Relaxed structures: RuCo2Cu

The amount of Mn in RuCo2Cu was varied, by putting it in place of one Co atom (site 4 of 4) in cells of 32 and 8 atoms. In each cell the atoms and the lattice relaxed.

RuCo2Cu (R3m), spin-polarized, relaxed in PBEsol:
{"group": "R3m", "cell": {"a": 2.55, "c": 49.159}, "sites": [["Co", "3a", 0, 0, 0.2509], ["Co", "3a", 0, 0, 0.374], ["Co", "3a", 0, 0, 0.5009], ["Co", "3a", 0, 0, 0.6229], ["Cu", "3a", 0, 0, 0.7488], ["Cu", "3a", 0, 0, 0.8758], ["Ru", "3a", 0, 0, 0.1271], ["Ru", "3a", 0, 0, 0.9996]]}

Mn substituting for Co (site 4 of 4) in RuCo2Cu (R3m), 6.25% Mn, spin-polarized, relaxed in r2SCAN:
{"group": "R3m", "cell": {"a": 5.157, "c": 50.228}, "sites": [["Co", "3a", 0, 0, 0.2506], ["Co", "3a", 0, 0, 0.5013], ["Co", "3a", 0, 0, 0.6224], ["Co", "9b", 0.0001, 0.5, 0.5014], ["Co", "9b", 0.0011, 0.5005, 0.2502], ["Co", "9b", 0.0029, 0.5014, 0.6226], ["Co", "9b", 0.004, 0.502, 0.3751], ["Cu", "3a", 0, 0, 0.7494], ["Cu", "3a", 0, 0, 0.8759], ["Cu", "9b", 0.0005, 0.5003, 0.8759], ["Cu", "9b", 0.0014, 0.5007, 0.7496], ["Mn", "3a", 0, 0, 0.3742], ["Ru", "3a", 0, 0, 0.0017], ["Ru", "3a", 0, 0, 0.1272], ["Ru", "9b", 0.1669, 0.3338, 0.4603], ["Ru", "9b", 0.1705, 0.341, 0.3308]]}

Mn substituting for Co (site 4 of 4) in RuCo2Cu (R3m), 6.25% Mn, spin-polarized, relaxed in PBEsol (doubtful):
{"group": "R3m", "cell": {"a": 5.106, "c": 49.199}, "sites": [["Co", "3a", 0, 0, 0.0009], ["Co", "3a", 0, 0, 0.1223], ["Co", "3a", 0, 0, 0.7509], ["Co", "9b", 0.0011, 0.5005, 0.0011], ["Co", "9b", 0.1668, 0.3335, 0.4562], ["Co", "9b", 0.1668, 0.3337, 0.0841], ["Co", "9b", 0.1676, 0.3352, 0.2073], ["Cu", "3a", 0, 0, 0.2486], ["Cu", "3a", 0, 0, 0.3758], ["Cu", "9b", 0.0016, 0.5008, 0.2491], ["Cu", "9b", 0.1667, 0.3334, 0.7091], ["Mn", "3a", 0, 0, 0.8737], ["Ru", "3a", 0, 0, 0.5002], ["Ru", "3a", 0, 0, 0.6278], ["Ru", "9b", 0.1668, 0.3335, 0.9604], ["Ru", "9b", 0.1678, 0.3356, 0.8326]]}

Mn substituting for Co (site 4 of 4) in RuCo2Cu (R3m), 25% Mn, spin-polarized, relaxed in r2SCAN:
8
Lattice="1.302 2.2551 0 -1.302 2.2551 0 0 -1.5034 16.7113" pbc="T T T"
Ru 0 0 0.093
Co 0 1.503 2.256
Co 0 3.007 4.161
Cu 0 0 6.215
Co 0 1.503 8.269
Ru 0 3.007 10.316
Cu 0 0 12.528
Mn 0 1.503 14.652

Mn substituting for Co (site 4 of 4) in RuCo2Cu (R3m), 25% Mn, spin-polarized, relaxed in PBEsol (doubtful):
8
Lattice="1.2764 2.2108 0 -1.2764 2.2108 0 0 -1.4738 16.437" pbc="T T T"
Co 0 1.474 2.185
Co 0 2.948 4.076
Cu 0 0 6.126
Co 0 1.474 8.165
Ru 0 2.948 10.153
Cu 0 0 12.37
Mn 0 1.474 14.462
Ru 0 2.948 16.43
